Crystal record: Zr3Ag4Ge2 (P-62m)

The starting structure is that of Zr3Cu4Ge2 (P-62m), with Cu replaced by Ag.

We optimised the atoms and lattice with plane-wave PBE in VASP, keeping the symmetry. For comparison we relaxed it with the machine-learned potential PET-OMat-S.

Computing times, on virtual CPUs of a shared server
Method | k-points | One run
PBE (VASP) | 6×6×8 | not given
r2SCAN (GPAW) | 6×6×8 | 4.3 min on 8 CPUs
PET-OMat-S | n/a | under 1 s on 1 CPU
One run is the wall time to compute the 9-atom cell from scratch, at fixed geometry with those k-points, plus any analysis of its bands, orbitals and charges, which differs between methods.

The density of states is a broadened average over interpolated bands, and can be 20% or more from the value at the Fermi level itself.

Property | PBE | PET-OMat-S
Formation energy (eV/atom) | −0.335 | −0.331
Volume per atom (Å³) | 18.86 | 18.85
Bulk modulus (GPa) | n/a | 114
Density of states at E_F (states/eV per atom) | 0.46 | n/a
Highest phonon at Γ (cm⁻¹) | n/a | 212

It has no band gap in PBE, and the states at the Fermi level are mainly Zr d.

At 0 K, local-orbital LDA in the program CP2K finds no imaginary vibration at the zone centre.

Hexagonal, P-62m (No. 189), with a = 6.942 Å, c = 4.066 Å
Ge 2c (1/3, 2/3, 0)
Zr 3g (0, 0.5808, 1/2)
Ag 1b (0, 0, 1/2), 3f (0, 0.2582, 0)